Relaxed structures: Mg2Zn3O5

Biaxial strain was applied to Mg2Zn3O5 in the (001) plane. Positive strain is tensile. The atoms and the rest of the lattice relaxed, so that the only stress is the imposed one.

Mg2Zn3O5 (Imm2), relaxed in PBEsol (VASP):
{"group": "Imm2", "cell": {"a": 3.244, "b": 16.176, "c": 4.516}, "sites": [["Mg", "4d", 0, 0.1004, 0.0018], ["O", "2a", 0, 0, 0.7543], ["O", "4d", 0, 0.1997, 0.7497], ["O", "4d", 0, 0.4003, 0.7474], ["Zn", "2b", 0, 0.5, 0.0022], ["Zn", "4d", 0, 0.3002, 0.9978]]}

Mg2Zn3O5 (Imm2), relaxed in LDA (SIESTA):
{"group": "Imm2", "cell": {"a": 3.22, "b": 16.038, "c": 4.459}, "sites": [["Mg", "4d", 0, 0.1008, 0.0014], ["O", "2a", 0, 0, 0.752], ["O", "4d", 0, 0.2007, 0.7477], ["O", "4d", 0, 0.4001, 0.7499], ["Zn", "2b", 0, 0.5, 0.0019], ["Zn", "4d", 0, 0.3001, 0.9991]]}

Mg2Zn3O5 (Imm2), -0.75% biaxial strain in the (001) plane, relaxed in PBEsol (VASP):
{"group": "Imm2", "cell": {"a": 3.219, "b": 16.054, "c": 4.568}, "sites": [["Mg", "4d", 0, 0.3996, 0.9982], ["O", "2b", 0, 0.5, 0.2455], ["O", "4d", 0, 0.0997, 0.2527], ["O", "4d", 0, 0.3003, 0.2503], ["Zn", "2a", 0, 0, 0.9977], ["Zn", "4d", 0, 0.1997, 0.0022]]}

Mg2Zn3O5 (Imm2), -0.75% biaxial strain in the (001) plane, relaxed in LDA (SIESTA):
{"group": "Imm2", "cell": {"a": 3.195, "b": 15.915, "c": 4.516}, "sites": [["Mg", "4d", 0, 0.1008, 0.0013], ["O", "2a", 0, 0, 0.7522], ["O", "4d", 0, 0.2007, 0.7478], ["O", "4d", 0, 0.4002, 0.7498], ["Zn", "2b", 0, 0.5, 0.002], ["Zn", "4d", 0, 0.3002, 0.999]]}

Mg2Zn3O5 (Imm2), -1.5% biaxial strain in the (001) plane, relaxed in PBEsol (VASP):
{"group": "Imm2", "cell": {"a": 3.195, "b": 15.933, "c": 4.619}, "sites": [["Mg", "4d", 0, 0.3995, 0.0017], ["O", "2b", 0, 0.5, 0.7547], ["O", "4d", 0, 0.0996, 0.7472], ["O", "4d", 0, 0.3003, 0.7497], ["Zn", "2a", 0, 0, 0.0024], ["Zn", "4d", 0, 0.1996, 0.9978]]}

Mg2Zn3O5 (Imm2), -1.5% biaxial strain in the (001) plane, relaxed in LDA (SIESTA):
{"group": "Imm2", "cell": {"a": 3.171, "b": 15.795, "c": 4.57}, "sites": [["Mg", "4d", 0, 0.1009, 0.0013], ["O", "2a", 0, 0, 0.7524], ["O", "4d", 0, 0.2007, 0.7479], ["O", "4d", 0, 0.4002, 0.7497], ["Zn", "2b", 0, 0.5, 0.0021], ["Zn", "4d", 0, 0.3004, 0.9989]]}

Mg2Zn3O5 (Imm2), -2.25% biaxial strain in the (001) plane, relaxed in PBEsol (VASP):
{"group": "Imm2", "cell": {"a": 3.171, "b": 15.812, "c": 4.668}, "sites": [["Mg", "4d", 0, 0.1006, 0.0017], ["O", "2a", 0, 0, 0.7548], ["O", "4d", 0, 0.1997, 0.7497], ["O", "4d", 0, 0.4004, 0.7471], ["Zn", "2b", 0, 0.5, 0.0025], ["Zn", "4d", 0, 0.3005, 0.9978]]}

Mg2Zn3O5 (Imm2), -2.25% biaxial strain in the (001) plane, relaxed in LDA (SIESTA):
{"group": "Imm2", "cell": {"a": 3.147, "b": 15.674, "c": 4.622}, "sites": [["Mg", "4d", 0, 0.101, 0.0013], ["O", "2a", 0, 0, 0.7526], ["O", "4d", 0, 0.2008, 0.748], ["O", "4d", 0, 0.4003, 0.7495], ["Zn", "2b", 0, 0.5, 0.0021], ["Zn", "4d", 0, 0.3005, 0.9989]]}

Mg2Zn3O5 (Imm2), -2.25% biaxial strain in the (001) plane, other dimensions held, relaxed in PBEsol (VASP):
{"group": "Imm2", "cell": {"a": 3.171, "b": 15.812, "c": 4.516}, "sites": [["Mg", "4d", 0, 0.1004, 0.0017], ["O", "2a", 0, 0, 0.7549], ["O", "4d", 0, 0.1996, 0.7501], ["O", "4d", 0, 0.4004, 0.7466], ["Zn", "2b", 0, 0.5, 0.0023], ["Zn", "4d", 0, 0.3004, 0.998]]}

Mg2Zn3O5 (Imm2), -2.25% biaxial strain in the (001) plane, other dimensions held, relaxed in LDA (SIESTA):
{"group": "Imm2", "cell": {"a": 3.147, "b": 15.674, "c": 4.461}, "sites": [["Mg", "4d", 0, 0.1008, 0.0013], ["O", "2a", 0, 0, 0.7529], ["O", "4d", 0, 0.2005, 0.7484], ["O", "4d", 0, 0.4003, 0.7488], ["Zn", "2b", 0, 0.5, 0.0021], ["Zn", "4d", 0, 0.3003, 0.999]]}
